Computed properties of SnTiSi2O7 (C2)

This crystal was built from SnZrGe2O7 (C2) by replacing Ge by Si, then replacing Zr by Ti.

Structure relaxed by r2SCAN in our DFT code. Also run on that structure: the hybrid HSE06 (VASP). Relaxed separately: PBEsol (our DFT code).

Computing times, on virtual CPUs of a shared AMD EPYC server
Method | k-points | One run
r2SCAN (our DFT code) | 5×5×6 | 57 s on 1 CPU
PBEsol (our DFT code) | 5×5×6 | 33 s on 1 CPU
r2SCAN (our DFT code, second run) | 5×5×6 | 39 s on 1 CPU
MS-PBEl (VASP) | 5×5×6 | not given
HSE06 (VASP) | 3×3×3 | not given
LC-ωPBE (our DFT code) | 3×3×3 | 60 s on 1 CPU
RPA@r2SCAN (VASP) | n/a | not given
One run is the wall time to compute the 11-atom cell from scratch, at fixed geometry with those k-points, plus any analysis of its bands, orbitals and charges, which differs between methods. The RPA's time for a cell covers about twenty starts of its program, on the primitive cell and several k-meshes, which count as one run.

A static permittivity above about 25 can be sensitive to the pseudopotential for Ti. Programs then differ by 10 to 40%, and two that agree can share an error.

The crystal is monoclinic, C2 (No. 5), with a = 6.853 Å, b = 8.365 Å, c = 4.587 Å, β = 99.8°. Its sites are O 2b (0, 0.619, 1/2), 4c (0.135, 0.194, 0.263), 4c (0.174, 0.847, 0.232), 4c (0.199, 0.043, 0.768); Si 4c (0.286, 0.182, 0.574); Ti 2a (0, 0.000, 0); Sn 2a (0, 0.397, 0). Ti has 6 O at 1.90 to 2.14 Å; Si has 4 O at 1.62 to 1.64 Å.

Property | Method and value
Band gap (eV) | r2SCAN gives 1.72, HSE06 gives 2.62, PBEsol gives 1.63
Formation energy (eV/atom) | r2SCAN gives −2.713, PBEsol gives −2.583
Volume per atom (Å³) | r2SCAN gives 11.78, PBEsol gives 11.77
Mean static permittivity | PBEsol gives 36.9
Bulk modulus (GPa) | PBEsol gives 133
Harmonic-mean hole mass (m_e) | r2SCAN gives 2.03, PBEsol gives 1.85

In r2SCAN the gap is indirect; the valence edge is mainly O p and Sn s; the conduction edge is mainly Ti d. LC-ωPBE typically makes a semiconductor's gap 4.5 eV too wide. The hybrid LC-ωPBE in our DFT code disagrees on the band gap, giving 7.65 eV.

At 0 K, r2SCAN finds a vibration that is very soft or unstable, though PBEsol finds no imaginary vibration at the zone centre. The RPA's numerical error is about 5 meV per atom in a crystal with a clear gap and 15 in one without, or at times three times that, so it doesn't resolve smaller differences. In RPA@r2SCAN (VASP), at the r2SCAN geometry, this crystal's formation energy from the elements is −2.692 eV/atom.